Crystal record: MgSnZn6O8 (Cm)

This crystal was modelled from MgZn3O4 (Cm; itself made from ZnO by substitution) by replacing 50% of the Mg by Sn in an ordered pattern.

Structure relaxed by r2SCAN in the program VASP. Relaxed separately: PBEsol (VASP) and the machine-learned potential MACE-MPA-0.

Computing times, on virtual CPUs of a shared Intel Xeon server
Method | k-points | One run
r2SCAN (VASP) | 9×6×9 | 11 min on 16 CPUs
PBEsol (VASP) | 9×6×9 | 3.5 min on 16 CPUs
LAK (VASP) | 9×6×9 | 18 min on 16 CPUs
MACE-MPA-0 | n/a | under 1 s on 1 CPU
One run is the wall time to compute the 16-atom cell from scratch, at fixed geometry with those k-points, plus any analysis of its bands, orbitals and charges, which differs between methods.

The density of states is a broadened average over interpolated bands, and can be 20% or more from the value at the Fermi level itself.

data_MgSnZn6O8
_symmetry_space_group_name_H-M 'Cm'
_symmetry_Int_Tables_number 8
_cell_length_a 22.351
_cell_length_b 3.285
_cell_length_c 5.66
_cell_angle_alpha 90
_cell_angle_beta 104.34
_cell_angle_gamma 90
loop_
_atom_site_label
_atom_site_fract_x
_atom_site_fract_y
_atom_site_fract_z
O1 0.2541 0 0.9181
O2 0.9186 0 0.2706
O3 0.7825 0 0.4456
O4 0.4126 0 0.7337
O5 0.5307 0 0.1999
O6 0.1526 0 0.4746
O7 0.0354 0 0.7037
O8 0.6498 0 0.9887
Sn1 0.3702 0 0.0399
Mg1 0.0095 0 0.3481
Zn1 0.8761 0 0.5451
Zn2 0.5078 0 0.8383
Zn3 0.6226 0 0.2887
Zn4 0.2455 0 0.5672
Zn5 0.1295 0 0.7949
Zn6 0.7418 0 0.0823

At 0 K, MACE-MPA-0 finds it unstable against strain.

Property | r2SCAN | PBEsol | MACE-MPA-0
Band gap (eV) | 0.61 | 0.00 | n/a
Formation energy (eV/atom) | −1.691 | −1.549 | −1.615
Volume per atom (Å³) | 12.58 | 12.54 | 13.11
Density of states within 0.4 eV of E_F (states/eV per atom) | n/a | 0.04 | n/a

In r2SCAN the valence edge is mainly O p and Sn s; the conduction edge is mainly Zn s and O s.